Relaxed structures: SrCaTiMnO6

In SrCaTiMnO6, every Ti atom was replaced by V, Zr or Hf. Each began in the structure of SrCaTiMnO6, and the atoms and the lattice relaxed within its symmetry.

SrCaHfMnO6 (Pmmm), held on the lattice of SrCaTiMnO6, spin-polarized, relaxed in PBEsol (VASP):
{"group": "Pmmm", "cell": {"a": 3.827, "b": 5.364, "c": 5.376}, "sites": [["Ca", "1e", 0, 0.5, 0], ["Hf", "1b", 0.5, 0, 0], ["Mn", "1h", 0.5, 0.5, 0.5], ["O", "1a", 0, 0, 0], ["O", "1g", 0, 0.5, 0.5], ["O", "4v", 0.5, 0.264, 0.2585], ["Sr", "1c", 0, 0, 0.5]]}
